Crystal record: Nb3V3CoRh (R3)

This crystal was derived from Nb3Rh (Pm-3n) by making a 1 + 1 superlattice of Rh and Co (001) planes, then replacing 50% of the Nb by V in an ordered pattern.

How was it computed?
We optimised the atoms and lattice with plane-wave r2SCAN in our DFT code, keeping the symmetry. For comparison we relaxed it with the hybrid HSE06 (our DFT code), PBEsol (our DFT code) and the machine-learned potential PET-OMat-S.

Computing times, on virtual CPUs of a shared AMD EPYC server
Method | k-points | One run
r2SCAN (our DFT code) | 7×7×7 | 74 s on 1 CPU
PBEsol (our DFT code) | 7×7×7 | 48 s on 1 CPU
MS0 (VASP) | 7×7×7 | not given
r2SCAN (our DFT code, second run) | 7×7×7 | 67 s on 1 CPU
HSE06 (our DFT code) | 6×6×6 | 89 s on 4 CPUs
HISS (our DFT code) | 6×6×6 | 1.7 min on 4 CPUs
PET-OMat-S | n/a | under 1 s on 1 CPU
One run is the wall time to compute the 8-atom cell from scratch, at fixed geometry with those k-points, plus any analysis of its bands, orbitals and charges, which differs between methods.

The properties listed below are for a state with no moment on Co. HSE06 tends to make a metal's bands too wide and its moments too large, so a GGA is often nearer to measurement. The density of states is a broadened average over interpolated bands, and can be 20% or more from the value at the Fermi level itself.

Where are the atoms?
The crystal is trigonal (R3). Its primitive cell in extended XYZ format, in Å:
8
Lattice="4.9077 -0.0079 0.0079 -0.0079 4.9077 -0.0079 0.0079 -0.0079 4.9077" pbc="T T T"
V 3.684 0.01 2.488
V 2.488 1.215 4.89
V 4.89 2.412 3.684
Nb 1.204 0.004 2.483
Nb 2.483 3.696 4.896
Nb 4.896 2.417 1.204
Co 4.901 -0.001 4.901
Rh 2.47 2.43 2.47

What does the calculation predict?
Property | r2SCAN | HSE06 | PBEsol | PET-OMat-S
Formation energy (eV/atom) | −0.161 | −0.141 | −0.180 | −0.141
Volume per atom (Å³) | 14.78 | 14.54 | 14.47 | 15.05
Bulk modulus (GPa) | 213 | 226 | n/a | 198
Density of states within 0.4 eV of E_F (states/eV per atom) | 0.97 | 0.59 | 1.06 | n/a
Shear modulus (GPa) | 95 | 101 | n/a | 82
Debye temperature from elasticity (K) | 457 | 470 | n/a | 428

It has no band gap in r2SCAN, and the states at the Fermi level are mainly V d and Nb d. It has none in HSE06 or HISS either.

What is known of its stability?
At 0 K, PBEsol in the program VASP finds no imaginary vibration at the zone centre. Its r2SCAN energy of mixing from Nb6CoRh and V6CoRh in the Pm-3 structure is +45 meV/atom.